Relaxed structures: MoN

In MoN, every N atom was replaced by C, P or As. Each began in the structure of MoN, and the atoms and the lattice relaxed within its symmetry.

MoN (P63/mmc), relaxed in r2SCAN-L (VASP):
{"group": "P6_3/mmc", "cell": {"a": 2.857, "c": 11.446}, "sites": [["Mo", "2a", 0, 0, 0], ["Mo", "2b", 0, 0, 0.25], ["N", "4f", "1/3", "2/3", 0.13]]}

MoN (P63/mmc), relaxed in WC (SIESTA):
{"group": "P6_3/mmc", "cell": {"a": 2.844, "c": 11.347}, "sites": [["Mo", "2a", 0, 0, 0], ["Mo", "2b", 0, 0, 0.25], ["N", "4f", "1/3", "2/3", 0.129]]}

MoC (P63/mmc), relaxed in LDA (Quantum ESPRESSO):
{"group": "P6_3/mmc", "cell": {"a": 2.875, "c": 11.248}, "sites": [["C", "4f", "1/3", "2/3", 0.1269], ["Mo", "2a", 0, 0, 0], ["Mo", "2b", 0, 0, 0.25]]}

MoC (P63/mmc), relaxed in r2SCAN-L (VASP):
{"group": "P6_3/mmc", "cell": {"a": 2.922, "c": 11.385}, "sites": [["C", "4f", "1/3", "2/3", 0.1268], ["Mo", "2a", 0, 0, 0], ["Mo", "2b", 0, 0, 0.25]]}

MoC (P63/mmc), relaxed in HSE06 (our DFT code):
{"group": "P6_3/mmc", "cell": {"a": 2.889, "c": 11.281}, "sites": [["C", "4f", "1/3", "2/3", 0.127], ["Mo", "2a", 0, 0, 0], ["Mo", "2b", 0, 0, 0.25]]}

MoC (P63/mmc), relaxed in HISS (our DFT code):
{"group": "P6_3/mmc", "cell": {"a": 2.879, "c": 11.233}, "sites": [["C", "4f", "1/3", "2/3", 0.127], ["Mo", "2a", 0, 0, 0], ["Mo", "2b", 0, 0, 0.25]]}

MoP (P63/mmc), relaxed in r2SCAN-L (VASP):
{"group": "P6_3/mmc", "cell": {"a": 3.251, "c": 12.774}, "sites": [["Mo", "2a", 0, 0, 0], ["Mo", "2b", 0, 0, 0.25], ["P", "4f", "1/3", "2/3", 0.126]]}

MoP (P63/mmc), relaxed in HISS (our DFT code):
{"group": "P6_3/mmc", "cell": {"a": 3.187, "c": 12.68}, "sites": [["Mo", "2a", 0, 0, 0], ["Mo", "2b", 0, 0, 0.25], ["P", "4f", "1/3", "2/3", 0.1264]]}

MoAs (P63/mmc), relaxed in LDA (Quantum ESPRESSO):
{"group": "P6_3/mmc", "cell": {"a": 3.297, "c": 13.26}, "sites": [["As", "4f", "1/3", "2/3", 0.1256], ["Mo", "2a", 0, 0, 0], ["Mo", "2b", 0, 0, 0.25]]}

MoAs (P63/mmc), relaxed in r2SCAN-L (VASP):
{"group": "P6_3/mmc", "cell": {"a": 3.368, "c": 13.371}, "sites": [["As", "4f", "1/3", "2/3", 0.1257], ["Mo", "2a", 0, 0, 0], ["Mo", "2b", 0, 0, 0.25]]}

MoAs (P63/mmc), relaxed in HSE06 (our DFT code):
{"group": "P6_3/mmc", "cell": {"a": 3.311, "c": 13.293}, "sites": [["As", "4f", "1/3", "2/3", 0.1259], ["Mo", "2a", 0, 0, 0], ["Mo", "2b", 0, 0, 0.25]]}

MoAs (P63/mmc), relaxed in HISS (our DFT code):
{"group": "P6_3/mmc", "cell": {"a": 3.298, "c": 13.241}, "sites": [["As", "4f", "1/3", "2/3", 0.1262], ["Mo", "2a", 0, 0, 0], ["Mo", "2b", 0, 0, 0.25]]}

MoAs (P63/mmc), relaxed in WC (SIESTA):
{"group": "P6_3/mmc", "cell": {"a": 3.332, "c": 13.451}, "sites": [["As", "4f", "1/3", "2/3", 0.1257], ["Mo", "2a", 0, 0, 0], ["Mo", "2b", 0, 0, 0.25]]}

MoC (P63/mmc), held on the lattice of MoN, relaxed in LDA (Quantum ESPRESSO):
{"group": "P6_3/mmc", "cell": {"a": 2.816, "c": 11.237}, "sites": [["C", "4f", "1/3", "2/3", 0.1269], ["Mo", "2a", 0, 0, 0], ["Mo", "2b", 0, 0, 0.25]]}

MoC (P63/mmc), held on the lattice of MoN, relaxed in r2SCAN-L (VASP):
{"group": "P6_3/mmc", "cell": {"a": 2.857, "c": 11.446}, "sites": [["C", "4f", "1/3", "2/3", 0.1268], ["Mo", "2a", 0, 0, 0], ["Mo", "2b", 0, 0, 0.25]]}

MoC (P63/mmc), held on the lattice of MoN, relaxed in HSE06 (our DFT code):
{"group": "P6_3/mmc", "cell": {"a": 2.824, "c": 11.309}, "sites": [["C", "4f", "1/3", "2/3", 0.1269], ["Mo", "2a", 0, 0, 0], ["Mo", "2b", 0, 0, 0.25]]}

MoC (P63/mmc), held on the lattice of MoN, relaxed in HISS (our DFT code):
{"group": "P6_3/mmc", "cell": {"a": 2.812, "c": 11.297}, "sites": [["C", "4f", "1/3", "2/3", 0.1269], ["Mo", "2a", 0, 0, 0], ["Mo", "2b", 0, 0, 0.25]]}
